Cu6Br2FI3 (P31m)

Cu6Br2FI3 was built from Cu2ClI (P3m1; itself made from CuCl by substitution) by replacing Cl by Br, then replacing 33.3% of the Br by F in an ordered pattern.

Our DFT code relaxed the cell in PBEsol, with our DFT code's soft PAW datasets, plane waves to 420 eV, Gaussian smearing of 0.1 eV. That geometry also served for the hybrid HSE03 (our DFT code) and LAK (VASP). A copy was also relaxed with the machine-learned potential SevenNet-0.

Computing times, on virtual CPUs of a shared Intel Xeon (Granite Rapids) server
Method | k-points | One run
PBEsol (our DFT code) | 5×5×5 | 4.8 min on 1 CPU
LAK (VASP) | 5×5×5 | not given
HSE03 (our DFT code) | 3×3×3 | 4.5 min on 2 CPUs
SevenNet-0 | n/a | under 1 s on 1 CPU
One run is the wall time to compute the 12-atom cell from scratch, at fixed geometry with those k-points, plus any analysis of its bands, orbitals and charges, which differs between methods.

A machine-learned potential finds that this structure, once disturbed, distorts and gains at least 27 meV per atom. Spin-orbit coupling is left out of the properties listed below, though the crystal holds I. The formation energy's elemental references include the Br2 molecule and the I2 molecule.

Trigonal, P31m (No. 157), with a = 6.950 Å, c = 6.458 Å
F 1a (0, 0, 0.011)
Br 2b (1/3, 2/3, 0.999)
Cu 3c (0, 0.6863, 0.102), 1a (0, 0, 0.699), 2b (1/3, 2/3, 0.624)
I 3c (0, 0.6825, 0.496)

Property | PBEsol | HSE03 | SevenNet-0 | LAK
Band gap (eV) | 0.04 | 1.37 | n/a | 0.61
Formation energy (eV/atom) | −0.318 | n/a | −0.355 | n/a
Volume per atom (Å³) | 22.51 | n/a | 23.78 | n/a

The PBEsol gap is so narrow that the bands may be crossed or inverted.

At 0 K, PBEsol finds it unstable, with imaginary vibration at the zone centre (down to 26i cm⁻¹).